Relaxed structures: Ca5ZnIn4

Films of Ca5ZnIn4 with (110) faces were cut to different thicknesses. Each has the bulk's composition, and bare surfaces. The in-plane lattice was held at the bulk's, and all atoms relaxed.

Ca5ZnIn4 (P4/mmm), relaxed in PBEsol:
{"group": "P4/mmm", "cell": {"a": 3.776, "c": 18.654}, "sites": [["Ca", "1a", 0, 0, 0], ["Ca", "2g", 0, 0, 0.203], ["Ca", "2g", 0, 0, 0.4068], ["In", "2h", 0.5, 0.5, 0.1016], ["In", "2h", 0.5, 0.5, 0.3045], ["Zn", "1d", 0.5, 0.5, 0.5]]}

The (110) surface of Ca5ZnIn4 (P4/mmm), 5.3 Å film, relaxed in r2SCAN (doubtful: the cells may differ in a second way, such as a distortion that only some of them made, so their differences needn't come from the stated change):
20
Lattice="18.8168 0 0 0 5.4101 0 0 0 15.6695" pbc="T T F"
Ca 3.75 2.705 6.132
Ca 15.067 2.705 6.132
Ca 0 2.705 6.283
Ca 7.533 2.705 6.416
Ca 11.284 2.705 6.416
In 1.966 0 6.694
In 5.542 0 6.695
In 13.274 0 6.695
In 16.851 0 6.694
Zn 9.408 0 6.887
Zn 9.408 2.705 8.783
In 1.966 2.705 8.976
In 5.542 2.705 8.975
In 13.274 2.705 8.975
In 16.851 2.705 8.976
Ca 7.533 0 9.253
Ca 11.284 0 9.253
Ca 0 0 9.387
Ca 3.75 0 9.537
Ca 15.067 0 9.537

The (110) surface of Ca5ZnIn4 (P4/mmm), 5.3 Å film, relaxed in PBEsol (doubtful: the cells may differ in a second way, such as a distortion that only some of them made, so their differences needn't come from the stated change):
20
Lattice="18.6517 0 0 0 5.3402 0 0 0 15.6695" pbc="T T F"
Ca 3.728 2.67 6.004
Ca 14.924 2.67 6.004
Ca 0 2.67 6.368
Ca 7.452 2.67 6.44
Ca 11.199 2.67 6.44
In 2.041 0 6.752
In 5.419 0 6.752
In 13.233 0 6.752
In 16.611 0 6.752
Zn 9.326 0 6.901
Zn 9.326 2.67 8.768
In 2.041 2.67 8.917
In 5.419 2.67 8.917
In 13.233 2.67 8.917
In 16.611 2.67 8.917
Ca 7.452 0 9.229
Ca 11.199 0 9.229
Ca 0 0 9.302
Ca 3.728 0 9.666
Ca 14.924 0 9.666

The (110) surface of Ca5ZnIn4 (P4/mmm), 8.0 Å film, relaxed in r2SCAN (doubtful: the cells may differ in a second way, such as a distortion that only some of them made, so their differences needn't come from the stated change):
30
Lattice="18.8168 0 0 0 5.4101 0 0 0 18.339" pbc="T T F"
Ca 3.781 2.705 6.336
Ca 15.036 2.705 6.336
In 1.932 0 6.447
In 16.885 0 6.447
Ca 0 2.705 6.381
In 5.62 0 6.457
In 13.197 0 6.457
Ca 7.553 2.705 6.517
Ca 11.264 2.705 6.517
Zn 9.408 0 6.735
Ca 0 0 9.17
Ca 3.77 0 9.17
Ca 7.578 0 9.17
Ca 11.238 0 9.17
Ca 15.047 0 9.17
In 1.9 2.705 9.17
In 5.613 2.705 9.17
Zn 9.408 2.705 9.17
In 13.203 2.705 9.17
In 16.916 2.705 9.17
Zn 9.408 0 11.604
Ca 7.553 2.705 11.822
Ca 11.264 2.705 11.822
In 1.932 0 11.892
In 5.62 0 11.882
In 13.197 0 11.882
In 16.885 0 11.892
Ca 0 2.705 11.958
Ca 3.781 2.705 12.003
Ca 15.036 2.705 12.003

The (110) surface of Ca5ZnIn4 (P4/mmm), 8.0 Å film, relaxed in PBEsol (doubtful: the cells may differ in a second way, such as a distortion that only some of them made, so their differences needn't come from the stated change):
30
Lattice="18.6517 0 0 0 5.3402 0 0 0 18.339" pbc="T T F"
Ca 0 2.67 6.41
Ca 3.752 2.67 6.363
Ca 14.9 2.67 6.363
In 1.906 0 6.506
In 5.586 0 6.513
In 13.066 0 6.513
In 16.746 0 6.506
Ca 7.5 2.67 6.535
Ca 11.151 2.67 6.535
Zn 9.326 0 6.754
Ca 0 0 9.17
Ca 3.742 0 9.17
Ca 7.526 0 9.17
Ca 11.125 0 9.17
Ca 14.91 0 9.17
In 1.887 2.67 9.17
In 5.57 2.67 9.17
Zn 9.326 2.67 9.17
In 13.081 2.67 9.17
In 16.764 2.67 9.17
Zn 9.326 0 11.585
In 1.906 0 11.833
In 5.586 0 11.826
In 13.066 0 11.826
In 16.746 0 11.833
Ca 7.5 2.67 11.804
Ca 11.151 2.67 11.804
Ca 0 2.67 11.929
Ca 3.752 2.67 11.976
Ca 14.9 2.67 11.976

The (110) surface of Ca5ZnIn4 (P4/mmm), 10.7 Å film, relaxed in r2SCAN (doubtful: the cells may differ in a second way, such as a distortion that only some of them made, so their differences needn't come from the stated change):
40
Lattice="18.8168 0 0 0 5.4101 0 0 0 21.0085" pbc="T T F"
Ca 0 2.705 6.102
Ca 3.794 2.705 6.168
Ca 15.022 2.705 6.168
In 1.922 0 6.506
In 16.895 0 6.506
Ca 7.612 2.705 6.469
Ca 11.205 2.705 6.469
In 5.67 0 6.607
In 13.146 0 6.607
Zn 9.408 0 6.84
In 1.866 2.705 8.835
In 16.951 2.705 8.835
In 5.615 2.705 8.935
In 13.202 2.705 8.935
Zn 9.408 2.705 8.985
Ca 0 0 9.292
Ca 3.732 0 9.294
Ca 7.604 0 9.287
Ca 11.212 0 9.287
Ca 15.085 0 9.294
Ca 0 2.705 11.716
Ca 3.732 2.705 11.715
Ca 7.604 2.705 11.722
Ca 11.212 2.705 11.722
Ca 15.085 2.705 11.715
Zn 9.408 0 12.023
In 5.615 0 12.074
In 13.202 0 12.074
In 1.866 0 12.173
In 16.951 0 12.173
Zn 9.408 2.705 14.169
In 5.67 2.705 14.402
In 13.146 2.705 14.402
Ca 7.612 0 14.539
Ca 11.205 0 14.539
In 1.922 2.705 14.503
In 16.895 2.705 14.503
Ca 3.794 0 14.841
Ca 15.022 0 14.841
Ca 0 0 14.906

The (110) surface of Ca5ZnIn4 (P4/mmm), 10.7 Å film, relaxed in PBEsol (doubtful: the cells may differ in a second way, such as a distortion that only some of them made, so their differences needn't come from the stated change):
40
Lattice="18.6517 0 0 0 5.3402 0 0 0 21.0085" pbc="T T F"
Ca 0 2.67 6.142
Ca 3.762 2.67 6.198
Ca 14.889 2.67 6.198
Ca 7.546 2.67 6.505
Ca 11.106 2.67 6.505
In 1.898 0 6.577
In 16.754 0 6.577
In 5.619 0 6.666
In 13.033 0 6.666
Zn 9.326 0 6.89
In 1.854 2.67 8.845
In 16.798 2.67 8.845
In 5.56 2.67 8.95
In 13.092 2.67 8.95
Zn 9.326 2.67 8.996
Ca 0 0 9.318
Ca 3.697 0 9.316
Ca 7.536 0 9.303
Ca 11.116 0 9.303
Ca 14.955 0 9.316
Ca 0 2.67 11.69
Ca 3.697 2.67 11.692
Ca 7.536 2.67 11.706
Ca 11.116 2.67 11.706
Ca 14.955 2.67 11.692
Zn 9.326 0 12.013
In 5.56 0 12.059
In 13.092 0 12.059
In 1.854 0 12.164
In 16.798 0 12.164
Zn 9.326 2.67 14.118
In 5.619 2.67 14.343
In 13.033 2.67 14.343
In 1.898 2.67 14.432
In 16.754 2.67 14.432
Ca 7.546 0 14.504
Ca 11.106 0 14.504
Ca 3.762 0 14.811
Ca 14.889 0 14.811
Ca 0 0 14.866
